Relaxed structures: MgRh2Ni

Films of MgRh2Ni with (100) faces were cut to different thicknesses. Each has the bulk's composition, and bare surfaces. The in-plane lattice was held at the bulk's, and all atoms relaxed.

MgRh2Ni (I-4m2), relaxed in r2SCAN:
{"group": "I-4m2", "cell": {"a": 3.745, "c": 7.637}, "sites": [["Mg", "2a", 0, 0, 0], ["Ni", "2d", 0, 0.5, 0.75], ["Rh", "2b", 0, 0, 0.5], ["Rh", "2c", 0, 0.5, 0.25]]}

MgRh2Ni (I-4m2), relaxed in PBEsol:
{"group": "I-4m2", "cell": {"a": 3.739, "c": 7.574}, "sites": [["Mg", "2a", 0, 0, 0], ["Ni", "2d", 0, 0.5, 0.75], ["Rh", "2b", 0, 0, 0.5], ["Rh", "2c", 0, 0.5, 0.25]]}

MgRh2Ni (I-4m2), relaxed in r2SCAN+rVV10:
{"group": "I-4m2", "cell": {"a": 3.732, "c": 7.613}, "sites": [["Mg", "2a", 0, 0, 0], ["Ni", "2d", 0, 0.5, 0.75], ["Rh", "2b", 0, 0, 0.5], ["Rh", "2c", 0, 0.5, 0.25]]}

The (100) surface of MgRh2Ni (I-4m2), 3.7 Å film, relaxed in r2SCAN:
8
Lattice="7.637 0 0 0 3.745 0 0 0 14.8696" pbc="T T F"
Mg 3.756 1.873 6.005
Rh 6.02 0 6.635
Ni 1.626 0 6.773
Rh 0.053 1.873 6.99
Rh 3.871 0 7.88
Ni 5.445 1.873 8.097
Rh 2.202 1.873 8.235
Mg 7.575 0 8.865

The (100) surface of MgRh2Ni (I-4m2), 3.7 Å film, relaxed in PBEsol:
8
Lattice="7.5739 0 0 0 3.7391 0 0 0 14.8696" pbc="T T F"
Mg 3.754 1.87 5.987
Ni 1.598 0 6.746
Rh 5.972 0 6.652
Rh 0.036 1.87 6.994
Rh 3.823 0 7.875
Ni 5.385 1.87 8.123
Rh 2.185 1.87 8.218
Mg 7.541 0 8.883

The (100) surface of MgRh2Ni (I-4m2), 3.7 Å film, relaxed in r2SCAN+rVV10:
8
Lattice="7.6126 0 0 0 3.7323 0 0 0 14.8696" pbc="T T F"
Mg 3.741 1.866 5.998
Rh 6.001 0 6.629
Ni 1.623 0 6.771
Rh 0.054 1.866 6.987
Rh 3.86 0 7.882
Ni 5.43 1.866 8.098
Rh 2.195 1.866 8.24
Mg 7.547 0 8.872

The (100) surface of MgRh2Ni (I-4m2), 5.6 Å film, relaxed in r2SCAN:
12
Lattice="7.637 0 0 0 3.745 0 0 0 16.7392" pbc="T T F"
Mg 3.828 1.873 6.306
Rh 5.799 0 6.578
Rh 0.046 1.873 6.588
Ni 1.8 0 6.722
Rh 3.858 0 8.37
Mg 7.556 0 8.37
Rh 1.97 1.873 8.37
Ni 5.674 1.873 8.37
Ni 1.8 0 10.018
Rh 5.799 0 10.161
Rh 0.046 1.873 10.151
Mg 3.828 1.873 10.433

The (100) surface of MgRh2Ni (I-4m2), 5.6 Å film, relaxed in PBEsol:
12
Lattice="7.5739 0 0 0 3.7391 0 0 0 16.7392" pbc="T T F"
Mg 3.789 1.87 6.289
Rh 5.756 0 6.59
Rh 0.033 1.87 6.592
Ni 1.789 0 6.712
Rh 3.823 0 8.37
Mg 7.512 0 8.37
Rh 1.957 1.87 8.37
Ni 5.631 1.87 8.37
Ni 1.789 0 10.027
Rh 5.756 0 10.15
Rh 0.033 1.87 10.148
Mg 3.789 1.87 10.451

The (100) surface of MgRh2Ni (I-4m2), 5.6 Å film, relaxed in r2SCAN+rVV10:
12
Lattice="7.6126 0 0 0 3.7323 0 0 0 16.7392" pbc="T T F"
Mg 3.811 1.866 6.294
Rh 5.78 0 6.582
Rh 0.046 1.866 6.588
Ni 1.795 0 6.719
Rh 3.845 0 8.37
Mg 7.536 0 8.37
Rh 1.967 1.866 8.37
Ni 5.657 1.866 8.37
Ni 1.795 0 10.02
Rh 5.78 0 10.157
Rh 0.046 1.866 10.151
Mg 3.811 1.866 10.445

The (100) surface of MgRh2Ni (I-4m2), 7.5 Å film, relaxed in r2SCAN:
16
Lattice="7.637 0 0 0 3.745 0 0 0 18.6087" pbc="T T F"
Mg 3.841 1.873 6.254
Rh 5.881 0 6.633
Rh 7.636 1.873 6.632
Ni 1.731 0 6.677
Rh 3.829 0 8.194
Rh 1.918 1.873 8.303
Ni 5.724 1.873 8.356
Mg 7.625 0 8.529
Mg 3.807 1.873 10.08
Ni 1.905 0 10.253
Rh 5.736 0 10.306
Rh 0.011 1.873 10.415
Ni 5.55 1.873 11.931
Rh 3.817 0 11.977
Rh 2.062 1.873 11.976
Mg 0.023 0 12.355

The (100) surface of MgRh2Ni (I-4m2), 7.5 Å film, relaxed in PBEsol:
16
Lattice="7.5739 0 0 0 3.7391 0 0 0 18.6087" pbc="T T F"
Mg 3.801 1.87 6.242
Rh 5.834 0 6.638
Rh 7.57 1.87 6.632
Ni 1.718 0 6.674
Rh 3.797 0 8.2
Rh 1.903 1.87 8.305
Ni 5.679 1.87 8.358
Mg 7.567 0 8.529
Mg 3.78 1.87 10.08
Ni 1.892 0 10.251
Rh 5.69 0 10.303
Rh 0.01 1.87 10.409
Ni 5.505 1.87 11.935
Rh 3.783 0 11.977
Rh 2.047 1.87 11.971
Mg 0.014 0 12.367

The (100) surface of MgRh2Ni (I-4m2), 7.5 Å film, relaxed in r2SCAN+rVV10:
16
Lattice="7.6126 0 0 0 3.7323 0 0 0 18.6087" pbc="T T F"
Mg 3.823 1.866 6.247
Rh 5.86 0 6.636
Rh 0.001 1.866 6.634
Ni 1.729 0 6.681
Rh 3.818 0 8.2
Rh 1.912 1.866 8.311
Ni 5.705 1.866 8.359
Mg 7.602 0 8.528
Mg 3.796 1.866 10.081
Ni 1.899 0 10.25
Rh 5.718 0 10.298
Rh 0.011 1.866 10.408
Ni 5.535 1.866 11.928
Rh 3.808 0 11.975
Rh 2.053 1.866 11.973
Mg 0.017 0 12.361
